Relaxed structures: W2In2PC

In W2In2PC, every C atom was replaced by Si or Ge. Each began in the structure of W2In2PC, and the atoms and the lattice relaxed within its symmetry.

W2In2PC (Amm2), unstable to distortion according to a learned potential, relaxed in PBE+D3(BJ) (VASP):
{"group": "Amm2", "cell": {"a": 3.027, "b": 3.003, "c": 21.969}, "sites": [["C", "2b", 0.5, 0, 0.5765], ["In", "2a", 0, 0, 0.3134], ["In", "2b", 0.5, 0, 0.6849], ["P", "2a", 0, 0, 0.4617], ["W", "2a", 0, 0, 0.0493], ["W", "2b", 0.5, 0, 0.9142]]}
